Relaxed structures: La5IrGa2

One point defect at a time was put into La5IrGa2: La vacancy (next to 1 Ir); La vacancy (next to 2 Ir). The perfect cell has 32 atoms. Its lattice was held, and the atoms relaxed.

La5IrGa2 (Pbam), relaxed in r2SCAN+D3(BJ):
{"group": "Pbam", "cell": {"a": 8.017, "b": 12.221, "c": 4.762}, "sites": [["Ga", "4h", 0.0723, 0.8328, 0.5], ["Ir", "2c", 0, 0.5, 0], ["La", "2a", 0, 0, 0], ["La", "4g", 0.1455, 0.2946, 0], ["La", "4h", 0.1875, 0.5749, 0.5]]}

A neutral La vacancy (next to 1 Ir) in La5IrGa2 (Pbam), 32-atom cell, relaxed in r2SCAN:
31
Lattice="-8.1242 0 -4.7816 8.1242 0 -4.7816 0 -12.2833 0" pbc="T T T"
La -1.356 -7.177 -7.271
La 2.532 -11.199 -7.236
Ga 0.505 -2.016 -7.204
La -2.586 -0.907 -7.208
Ga -0.623 -10.328 -7.09
La 1.486 -5.052 -7.11
Ga -3.566 -4.114 -7.149
Ga 3.705 -8.221 -7.017
La -7.861 -12.159 -4.782
Ir 3.927 -12.218 -4.782
La 5.339 -9.867 -4.782
La -2.844 -9.81 -4.782
La 1.244 -8.647 -4.782
La -4.655 -6.504 -4.782
Ir -0.034 -6.204 -4.782
La 4.192 -6.114 -4.782
Ir -7.887 -5.901 -4.782
La -1.364 -3.769 -4.782
La 6.971 -3.607 -4.782
La -5.248 -2.521 -4.782
La 2.822 -2.424 -4.782
La -0.019 -0.057 -4.782
Ir -4.071 -0.009 -4.782
Ga -0.623 -10.328 -2.474
Ga 3.705 -8.221 -2.546
La 1.486 -5.052 -2.453
Ga -3.566 -4.114 -2.414
Ga 0.505 -2.016 -2.359
La -2.586 -0.907 -2.355
La 2.532 -11.199 -2.327
La -1.356 -7.177 -2.292

A neutral La vacancy (next to 1 Ir) in La5IrGa2 (Pbam), 32-atom cell, relaxed in PBEsol:
31
Lattice="-7.921 0 -4.7334 7.921 0 -4.7334 0 -12.0523 0" pbc="T T T"
La 2.423 -10.995 -7.189
La -1.33 -7.021 -7.201
La -2.536 -0.861 -7.181
Ga -3.416 -4.061 -7.061
Ga 0.537 -1.977 -7.133
Ga -0.664 -10.154 -7.04
La 1.479 -5.026 -7.006
Ga 3.537 -8.024 -6.948
La -7.573 -11.936 -4.733
Ir 3.716 -11.948 -4.733
La -2.793 -9.567 -4.733
La 5.17 -9.639 -4.733
La 1.211 -8.552 -4.733
La -4.463 -6.316 -4.733
Ir -0.076 -6.105 -4.733
La 4.183 -5.989 -4.733
Ir -7.664 -5.816 -4.733
La -1.279 -3.608 -4.733
La 6.814 -3.525 -4.733
La -5.108 -2.521 -4.733
La 2.753 -2.45 -4.733
La -0.079 -0.089 -4.733
Ir -3.937 -0.013 -4.733
Ga 3.537 -8.024 -2.519
La 1.479 -5.026 -2.461
Ga -0.664 -10.154 -2.427
Ga -3.416 -4.061 -2.406
La 2.423 -10.995 -2.278
La -1.33 -7.021 -2.265
Ga 0.537 -1.977 -2.333
La -2.536 -0.861 -2.285

A neutral La vacancy (next to 1 Ir) in La5IrGa2 (Pbam), 32-atom cell, relaxed in r2SCAN+D3(BJ):
31
Lattice="-8.0168 0 -4.762 8.0168 0 -4.762 0 -12.2209 0" pbc="T T T"
La 2.479 -11.137 -7.211
La -1.342 -7.142 -7.242
Ga 0.514 -2.009 -7.175
La -2.548 -0.898 -7.19
Ga -0.635 -10.275 -7.064
La 1.481 -5.047 -7.074
Ga -3.493 -4.097 -7.117
Ga 3.623 -8.168 -6.988
La -7.713 -12.088 -4.762
Ir 3.849 -12.145 -4.762
La 5.268 -9.801 -4.762
La -2.823 -9.737 -4.762
La 1.227 -8.626 -4.762
La -4.573 -6.46 -4.762
Ir -0.046 -6.178 -4.762
La 4.161 -6.081 -4.762
Ir -7.78 -5.884 -4.762
La -1.332 -3.723 -4.762
La 6.877 -3.583 -4.762
La -5.178 -2.528 -4.762
La 2.783 -2.434 -4.762
La -0.034 -0.064 -4.762
Ir -4.015 -0.01 -4.762
Ga -0.635 -10.275 -2.46
Ga 3.623 -8.168 -2.536
La 1.481 -5.047 -2.45
Ga -3.493 -4.097 -2.407
La 2.479 -11.137 -2.313
La -1.342 -7.142 -2.282
Ga 0.514 -2.009 -2.349
La -2.548 -0.898 -2.334

A neutral La vacancy (next to 2 Ir) in La5IrGa2 (Pbam), 32-atom cell, relaxed in r2SCAN:
31
Lattice="-8.1242 0 -4.7816 8.1242 0 -4.7816 0 -12.2833 0" pbc="T T T"
La 2.635 -11.485 -7.172
Ga -0.494 -10.118 -7.172
Ga 3.629 -8.44 -7.172
La -1.208 -6.824 -7.172
Ga -3.515 -4.318 -7.172
Ga 0.491 -1.917 -7.172
La -2.688 -1.086 -7.172
La 3.503 -6.049 -5.16
La -2.895 -9.759 -4.882
Ir -7.92 -6.129 -4.9
La 2.838 -2.551 -4.897
La -0.071 -12.205 -4.809
La 8.053 -12.205 -4.754
La -6.902 -8.676 -4.84
La -1.119 -3.697 -4.826
Ir -4.053 -0.072 -4.813
La 5.229 -9.759 -4.681
La 1.222 -8.676 -4.723
Ir 0.204 -6.129 -4.663
La 7.005 -3.697 -4.737
La -5.286 -2.551 -4.666
Ir 4.071 -0.072 -4.75
La -4.622 -6.049 -4.403
La 2.425 -11.542 -2.391
Ga -0.611 -10.206 -2.391
Ga 3.697 -7.891 -2.391
La -1.558 -7.018 -2.391
La 1.51 -5.16 -2.391
Ga -3.253 -4.052 -2.391
Ga 0.586 -2.041 -2.391
La -2.43 -0.921 -2.391

A neutral La vacancy (next to 2 Ir) in La5IrGa2 (Pbam), 32-atom cell, relaxed in PBEsol:
31
Lattice="-7.921 0 -4.7334 7.921 0 -4.7334 0 -12.0523 0" pbc="T T T"
La 2.534 -11.294 -7.1
Ga -0.502 -9.957 -7.1
Ga 3.483 -8.281 -7.1
La -1.164 -6.682 -7.1
Ga -3.413 -4.223 -7.1
Ga 0.534 -1.956 -7.1
La -2.557 -1.012 -7.1
La 3.368 -5.916 -5.106
La -0.032 -12.017 -4.751
La -2.8 -9.521 -4.828
La -6.711 -8.569 -4.793
La -1.116 -3.595 -4.773
La 2.796 -2.538 -4.817
Ir -3.945 -0.04 -4.769
La 7.889 -12.017 -4.716
La 1.21 -8.569 -4.673
La 6.805 -3.595 -4.694
La -5.125 -2.538 -4.65
Ir 3.976 -0.04 -4.697
La 5.121 -9.521 -4.639
Ir 0.162 -6.038 -4.608
La -4.553 -5.916 -4.361
La 2.401 -11.291 -2.367
Ga -0.618 -10.029 -2.367
Ga 3.583 -7.739 -2.367
La -1.548 -6.892 -2.367
La 1.482 -5.08 -2.367
Ga -3.179 -3.948 -2.367
Ga 0.576 -2.011 -2.367
La -2.386 -0.834 -2.367
Ir 0.162 -6.038 -0.125

A neutral La vacancy (next to 2 Ir) in La5IrGa2 (Pbam), 32-atom cell, relaxed in r2SCAN+D3(BJ):
31
Lattice="-8.0168 0 -4.762 8.0168 0 -4.762 0 -12.2209 0" pbc="T T T"
La 2.599 -11.426 -7.143
Ga -0.496 -10.084 -7.143
Ga 3.557 -8.384 -7.143
La -1.23 -6.789 -7.143
Ga -3.46 -4.263 -7.143
Ga 0.502 -1.922 -7.143
La -2.644 -1.059 -7.143
La 3.448 -6.015 -5.131
La -2.838 -9.69 -4.852
La 2.808 -2.56 -4.873
La -0.052 -12.16 -4.786
La -6.804 -8.644 -4.81
La -1.107 -3.666 -4.816
Ir -3.997 -0.06 -4.79
La 7.965 -12.16 -4.738
La 5.178 -9.69 -4.672
La 1.213 -8.644 -4.714
Ir 0.18 -6.105 -4.651
La 6.909 -3.666 -4.708
La -5.209 -2.56 -4.651
Ir 4.02 -0.06 -4.734
La -4.569 -6.015 -4.393
La 2.415 -11.422 -2.381
Ga -0.608 -10.156 -2.381
Ga 3.612 -7.908 -2.381
La -1.554 -6.986 -2.381
La 1.498 -5.141 -2.381
Ga -3.214 -4.029 -2.381
Ga 0.592 -2.043 -2.381
La -2.388 -0.914 -2.381
Ir 0.18 -6.105 -0.111
